Cubic TiVCrMn from first principles

The starting structure is a calculated one from the Alexandria database (agm001294826).

Structure relaxed by r2SCAN in the program VASP. Relaxed separately: PBEsol (Quantum ESPRESSO) and the machine-learned potential MACE-MPA-0.

Computing times, on virtual CPUs of a shared Intel Xeon server
Method | k-points | One run
r2SCAN (VASP) | 11×11×11 | not given
r2SCAN (GPAW) | 11×11×11 | 2.1 min on 4 CPUs
PBEsol (Quantum ESPRESSO) | 11×11×11 | not given
r2SCAN-L (VASP) | 11×11×11 | not given
r2SCAN+rVV10 (VASP) | 11×11×11 | not given
MACE-MPA-0 | n/a | under 1 s on 1 CPU
One run is the wall time to compute the 4-atom cell from scratch, at fixed geometry with those k-points, plus any analysis of its bands, orbitals and charges, which differs between methods.

The properties listed below are for a state with no moment on Cr or Mn. The formation energy's elemental references include antiferromagnetic fcc Mn. The Fermi velocity is from interpolated bands, which at times puts it 10 to 20% too low. The density of states is a broadened average over interpolated bands, and can be 20% or more from the value at the Fermi level itself.

Cubic, F-43m (No. 216), with a = 5.856 Å
Ti 4a (0, 0, 0)
V 4b (0, 0, 1/2)
Cr 4c (1/4, 1/4, 1/4)
Mn 4d (1/4, 1/4, 3/4)

Property | r2SCAN | PBEsol | MACE-MPA-0
Formation energy (eV/atom) | 0.047 | −0.146 | −0.172
Volume per atom (Å³) | 12.55 | 12.28 | 12.87
Bulk modulus (GPa) | n/a | n/a | 191
Density of states at E_F (states/eV per atom) | 1.10 | 1.05 | n/a
Mean Fermi velocity (10⁵ m/s) | 3.8 | 4.0 | n/a

It has no band gap in r2SCAN, and the states at the Fermi level are mainly Cr d and Mn d. The hybrid HSE06 in the program VASP has no result, as it failed a test of convergence.

At 0 K, MACE-MPA-0 finds no imaginary vibration in a supercell of 32 atoms. In r2SCAN it is unstable against its elements.